Relaxed structures: Cd4Zn3S6Se

One point defect at a time was put into Cd4Zn3S6Se: S vacancy (site 5 of 6); S vacancy (site 6 of 6); Cd interstitial. The perfect cell has 42 atoms. Its lattice was held, and the atoms relaxed.

A neutral S vacancy (site 5 of 6) in Cd4Zn3S6Se (R3m), 42-atom cell, relaxed in HSE06:
41
Lattice="-6.0507 3.4934 0 -6.0507 -3.4934 0 2.0169 1.1645 23.3524" pbc="T T T"
Cd -4.198 -0.095 0.173
Cd -8.231 -0.005 0.332
Cd -6.137 3.354 0.332
S -2.152 1.086 1.135
S -4.206 -2.346 1.318
S -6.151 1.024 1.318
Zn -2.58 0.84 3.357
Zn -4.232 -2.167 3.703
Zn -6.009 0.912 3.703
S -8.102 2.25 4.208
S -4.119 2.339 4.208
Zn -5.772 -1.003 5.975
Zn -1.882 -1.069 6.562
Zn -3.884 2.398 6.562
S -7.87 0.057 7.09
S 0.148 0.143 7.09
S -3.884 0.087 7.206
Cd -7.92 0.036 9.631
Cd 0.105 0.11 9.631
Cd -3.956 0.045 9.742
Se -9.955 1.185 10.826
Se -1.914 1.224 10.837
Se -5.968 1.266 10.826
Zn -10.021 1.191 13.29
Zn -5.996 1.206 13.29
Zn -1.951 1.202 13.297
S -5.989 -1.129 14.013
S -1.964 -1.129 14.025
S -3.977 2.357 14.025
Cd -6.046 -1.162 16.56
Cd -2.018 -1.159 16.572
Cd -4.029 2.325 16.572
S -8.065 0.003 17.559
S -4.042 -0.004 17.573
S -6.047 3.494 17.559
Cd -4.13 -0.055 20.114
Cd -8.129 -0.013 20.094
Cd -6.093 3.446 20.094
S -2.088 1.123 21.023
S -10.146 1.114 21.128
S -6.125 1.137 21.128

A neutral S vacancy (site 5 of 6) in Cd4Zn3S6Se (R3m), 42-atom cell, relaxed in PBEsol:
41
Lattice="-5.9745 3.4494 0 -5.9745 -3.4494 0 1.9915 1.1498 23.1328" pbc="T T T"
Cd -4.168 -0.107 0.174
Cd -8.151 0.001 0.355
Cd -6.066 3.288 0.355
S -2.14 1.064 1.127
S -4.178 -2.316 1.355
S -6.086 0.989 1.355
Zn -2.579 0.81 3.32
Zn -4.222 -2.106 3.714
Zn -5.926 0.846 3.714
S -8.007 2.204 4.172
S -4.087 2.312 4.172
Zn -5.684 -0.982 5.884
Zn -1.842 -1.04 6.488
Zn -3.813 2.374 6.488
S -7.736 0.058 6.99
S 0.165 0.17 6.99
S -3.829 0.089 7.121
Cd -7.798 0.034 9.506
Cd 0.113 0.128 9.506
Cd -3.907 0.044 9.63
Se -9.81 1.166 10.72
Se -1.885 1.212 10.734
Se -5.887 1.269 10.72
Zn -9.889 1.178 13.161
Zn -5.916 1.195 13.161
Zn -1.923 1.19 13.17
S -5.907 -1.111 13.862
S -1.934 -1.111 13.88
S -3.921 2.33 13.88
Cd -5.965 -1.144 16.387
Cd -1.992 -1.14 16.405
Cd -3.975 2.295 16.405
S -7.958 0.004 17.396
S -3.989 -0.004 17.418
S 0.008 0.004 17.396
Cd -4.09 -0.062 19.934
Cd -8.029 -0.01 19.905
Cd -6.014 3.4 19.905
S -2.066 1.107 20.831
S -10.019 1.093 20.956
S -6.054 1.125 20.956

A neutral S vacancy (site 5 of 6) in Cd4Zn3S6Se (R3m), 42-atom cell, relaxed in r2SCAN:
41
Lattice="-6.0197 3.4755 0 -6.0197 -3.4755 0 2.0066 1.1585 23.3345" pbc="T T T"
Cd -4.195 -0.105 0.176
Cd -8.209 0 0.361
Cd -6.111 3.317 0.361
S -2.154 1.074 1.154
S -4.205 -2.331 1.369
S -6.128 1 1.369
Zn -2.587 0.824 3.357
Zn -4.233 -2.137 3.739
Zn -5.974 0.878 3.739
S -8.066 2.236 4.214
S -4.103 2.324 4.214
Zn -5.728 -0.99 5.917
Zn -1.863 -1.054 6.549
Zn -3.852 2.389 6.549
S -7.81 0.058 7.059
S 0.158 0.158 7.059
S -3.86 0.088 7.186
Cd -7.869 0.034 9.596
Cd 0.108 0.119 9.596
Cd -3.938 0.044 9.717
Se -9.895 1.176 10.817
Se -1.901 1.219 10.83
Se -5.936 1.269 10.817
Zn -9.963 1.187 13.266
Zn -5.96 1.204 13.266
Zn -1.937 1.199 13.274
S -5.952 -1.119 13.98
S -1.949 -1.12 13.996
S -3.951 2.348 13.996
Cd -6.011 -1.153 16.524
Cd -2.006 -1.149 16.541
Cd -4.005 2.313 16.541
S -8.019 0.005 17.547
S -6.011 3.479 17.547
S -4.019 -0.003 17.567
Cd -4.119 -0.061 20.104
Cd -8.089 -0.008 20.077
Cd -6.058 3.425 20.077
S -2.08 1.116 21.016
S -10.094 1.104 21.142
S -6.098 1.133 21.142

A neutral S vacancy (site 6 of 6) in Cd4Zn3S6Se (R3m), 42-atom cell, relaxed in HSE06:
41
Lattice="-6.0507 3.4934 0 -6.0507 -3.4934 0 2.0169 1.1645 23.3524" pbc="T T T"
Cd -5.658 -3.267 0.315
Cd -4.034 -0.452 0.314
Cd -8.459 0.226 0.314
S -6.051 1.165 1.009
S -2.017 1.164 1.009
Zn -6.051 1.164 3.299
Zn -2.017 1.164 3.299
Zn -4.034 -2.329 3.63
S -6.041 -1.17 4.087
S -2.027 -1.17 4.087
S -4.034 2.34 4.087
Zn -6.057 -1.16 6.464
Zn -2.01 -1.16 6.464
Zn -4.034 2.321 6.464
S -8.068 0 7.167
S -4.034 0 7.167
S 0.001 0 7.167
Cd -8.067 -0.001 9.729
Cd -4.034 0.001 9.729
Cd 0 0 9.729
Se -4.033 -2.329 10.864
Se -6.051 1.165 10.865
Se -2.017 1.164 10.865
Zn -4.032 -2.328 13.353
Zn -6.053 1.165 13.354
Zn -2.017 1.162 13.354
S -6.051 -1.165 14.043
S -4.034 2.329 14.043
S -2.017 -1.165 14.053
Cd -6.051 -1.165 16.615
Cd -2.017 -1.165 16.633
Cd -4.034 2.329 16.615
S -8.068 -0.006 17.582
S -4.039 0.003 17.582
S 0.005 0.003 17.582
Cd -8.068 -0.006 20.146
Cd -4.04 0.003 20.146
Cd 0.006 0.003 20.146
S -4.017 -2.319 21.108
S -2.017 1.145 21.107
S -6.068 1.174 21.107

A neutral S vacancy (site 6 of 6) in Cd4Zn3S6Se (R3m), 42-atom cell, relaxed in PBEsol:
41
Lattice="-5.9745 3.4494 0 -5.9745 -3.4494 0 1.9915 1.1498 23.1328" pbc="T T T"
Cd -5.563 -3.212 0.363
Cd -3.984 -0.478 0.364
Cd -8.38 0.238 0.364
S -5.975 1.149 0.998
S -1.992 1.149 0.998
Zn -5.975 1.15 3.274
Zn -1.992 1.15 3.274
Zn -3.983 -2.3 3.462
S -5.964 -1.156 4.023
S -2.002 -1.156 4.023
S -3.983 2.312 4.023
Zn -5.97 -1.152 6.374
Zn -1.996 -1.152 6.374
Zn -3.983 2.305 6.374
S -7.962 -0.003 7.07
S -3.983 0.005 7.07
S -0.004 -0.002 7.07
Cd -7.964 -0.001 9.605
Cd -3.983 0.002 9.605
Cd -0.001 -0.001 9.605
Se -3.982 -2.299 10.764
Se -1.991 1.149 10.768
Se -5.975 1.151 10.768
Zn -3.979 -2.298 13.227
Zn -1.991 1.147 13.23
Zn -5.976 1.152 13.23
S -5.973 -1.15 13.91
S -1.991 -1.149 13.925
S -3.982 2.3 13.91
Cd -5.974 -1.15 16.455
Cd -1.991 -1.15 16.48
Cd -3.983 2.3 16.455
S -7.965 -0.008 17.444
S -3.99 0.005 17.444
S 0.007 0.004 17.444
Cd -7.966 -0.008 19.98
Cd -3.99 0.004 19.98
Cd 0.006 0.004 19.979
S -3.964 -2.289 20.96
S -1.992 1.127 20.96
S -5.995 1.161 20.96

A neutral S vacancy (site 6 of 6) in Cd4Zn3S6Se (R3m), 42-atom cell, relaxed in r2SCAN:
41
Lattice="-6.0197 3.4755 0 -6.0197 -3.4755 0 2.0066 1.1585 23.3345" pbc="T T T"
Cd -5.597 -3.232 0.347
Cd -4.013 -0.488 0.347
Cd -8.449 0.244 0.347
S -6.02 1.158 1.019
S -2.007 1.158 1.019
Zn -6.02 1.158 3.295
Zn -2.007 1.158 3.295
Zn -4.013 -2.317 3.622
S -6.01 -1.164 4.079
S -2.016 -1.164 4.079
S -4.013 2.328 4.079
Zn -6.024 -1.156 6.442
Zn -2.002 -1.156 6.443
Zn -4.013 2.312 6.442
S -8.026 0 7.14
S -4.013 0.001 7.14
S 0 0 7.14
Cd -8.025 -0.001 9.701
Cd -4.014 0.001 9.701
Cd 0 0 9.701
Se -4.013 -2.317 10.86
Se -6.02 1.159 10.862
Se -2.006 1.158 10.862
Zn -4.011 -2.316 13.334
Zn -6.022 1.16 13.336
Zn -2.006 1.156 13.336
S -6.019 -1.159 14.019
S -2.007 -1.158 14.031
S -4.013 2.317 14.019
Cd -6.02 -1.159 16.588
Cd -2.007 -1.159 16.609
Cd -4.013 2.317 16.588
S -8.026 -0.007 17.58
S -4.019 0.004 17.58
S 0.006 0.003 17.58
Cd -8.026 -0.006 20.14
Cd -4.019 0.003 20.14
Cd 0.005 0.003 20.14
S -3.997 -2.308 21.125
S -2.007 1.14 21.125
S -6.036 1.168 21.125

A neutral Cd interstitial in Cd4Zn3S6Se (R3m), 42-atom cell, relaxed in HSE06:
43
Lattice="-6.0507 3.4934 0 -6.0507 -3.4934 0 2.0169 1.1645 23.3524" pbc="T T T"
Cd -7.861 -0.125 0.117
Cd -3.815 -0.11 0.143
Cd -5.865 3.344 0.13
S -9.893 1.033 1.032
S -5.845 1.018 1.094
S -1.793 1.054 1.095
Zn -9.854 1.015 3.352
Zn -5.758 0.968 3.434
Zn -1.71 1.037 3.435
S -7.82 2.169 3.991
S -3.753 2.181 4.057
S -5.721 -1.335 4.238
Zn -7.934 2.252 6.262
Zn -3.789 2.153 6.362
Cd -5.066 -1.388 6.785
S -5.916 2.333 7.328
S -3.114 0.299 7.467
S -8.946 0.457 7.464
Zn -6.654 0.227 8.124
Cd -0.471 0.803 8.914
Cd -4.219 0.116 9.951
Cd -8.596 0.172 10.229
Se -6.363 1.473 10.676
Se -4.672 -2.229 10.946
Se -2.143 1.228 10.927
Zn -6.276 1.171 13.156
Zn -4.296 -2.283 13.359
Zn -2.19 1.192 13.378
S -2.226 -1.157 13.971
S -4.249 2.34 13.959
S -6.272 -1.092 14.057
Cd -2.109 -1.194 16.504
Cd -4.146 2.302 16.493
Cd -6.153 -1.152 16.583
S -8.192 -0.016 17.495
S -4.105 -0.013 17.492
S -0.096 -0.019 17.471
Cd -8.028 -0.069 20.014
Cd -3.971 -0.069 20.015
Cd -6.005 3.419 19.99
S -10.043 1.09 20.964
S -5.996 1.091 20.952
S -1.953 1.096 20.972

A neutral Cd interstitial in Cd4Zn3S6Se (R3m), 42-atom cell, relaxed in PBEsol:
43
Lattice="-5.9745 3.4494 0 -5.9745 -3.4494 0 1.9915 1.1498 23.1328" pbc="T T T"
Cd -7.752 -0.117 0.118
Cd -3.751 -0.102 0.15
Cd -5.785 3.302 0.131
S -9.762 1.024 1.042
S -5.762 1.008 1.108
S -1.757 1.05 1.113
Zn -9.725 1.008 3.335
Zn -5.681 0.964 3.42
Zn -1.681 1.032 3.425
S -7.717 2.147 3.957
S -3.702 2.162 4.028
S -5.646 -1.307 4.212
Zn -7.832 2.21 6.204
Zn -3.742 2.139 6.305
Cd -4.979 -1.333 6.719
S -5.833 2.306 7.271
S -3.044 0.319 7.422
S -8.845 0.467 7.404
Zn -6.562 0.241 8.111
Cd -0.536 0.888 8.716
Cd -4.194 0.075 9.88
Cd -8.491 0.147 10.145
Se -6.293 1.494 10.573
Se -4.676 -2.269 10.828
Se -2.104 1.163 10.827
Zn -6.203 1.135 13.017
Zn -4.238 -2.264 13.211
Zn -2.165 1.172 13.256
S -2.202 -1.155 13.816
S -4.201 2.297 13.802
S -6.192 -1.088 13.91
Cd -2.087 -1.19 16.323
Cd -4.094 2.264 16.31
Cd -6.074 -1.14 16.413
S -8.095 -0.023 17.328
S -4.05 -0.017 17.328
S -0.098 -0.027 17.295
Cd -7.922 -0.071 19.818
Cd -3.911 -0.069 19.823
Cd -5.924 3.372 19.785
S -9.915 1.073 20.775
S -5.915 1.077 20.761
S -1.918 1.081 20.787

A neutral Cd interstitial in Cd4Zn3S6Se (R3m), 42-atom cell, relaxed in r2SCAN:
43
Lattice="-6.0197 3.4755 0 -6.0197 -3.4755 0 2.0066 1.1585 23.3345" pbc="T T T"
Cd -7.812 -0.125 0.127
Cd -5.828 3.319 0.141
Cd -3.782 -0.111 0.157
S -9.837 1.025 1.063
S -5.807 1.007 1.128
S -1.772 1.049 1.128
Zn -9.805 1.007 3.367
Zn -1.698 1.031 3.45
Zn -5.729 0.959 3.451
S -7.78 2.155 3.996
S -3.732 2.167 4.063
S -5.695 -1.331 4.253
Zn -7.882 2.232 6.249
Zn -3.758 2.132 6.35
Cd -5.035 -1.394 6.8
S -5.868 2.31 7.306
S -8.88 0.445 7.441
S -3.054 0.305 7.46
Zn -6.603 0.215 8.115
Cd -0.486 0.8 8.899
Cd -4.21 0.126 9.915
Cd -8.546 0.177 10.195
Se -6.334 1.493 10.671
Se -4.654 -2.216 10.931
Se -2.142 1.223 10.933
Zn -6.257 1.171 13.129
Zn -4.285 -2.264 13.331
Zn -2.195 1.196 13.364
S -2.229 -1.145 13.939
S -4.244 2.336 13.929
S -6.252 -1.078 14.028
Cd -2.108 -1.191 16.466
Cd -4.134 2.29 16.458
Cd -6.128 -1.143 16.551
S -8.163 -0.015 17.482
S -4.09 -0.011 17.48
S -0.107 -0.018 17.453
Cd -7.986 -0.071 19.994
Cd -3.947 -0.07 19.997
Cd -5.974 3.4 19.964
S -9.994 1.082 20.964
S -5.965 1.086 20.95
S -1.941 1.09 20.975
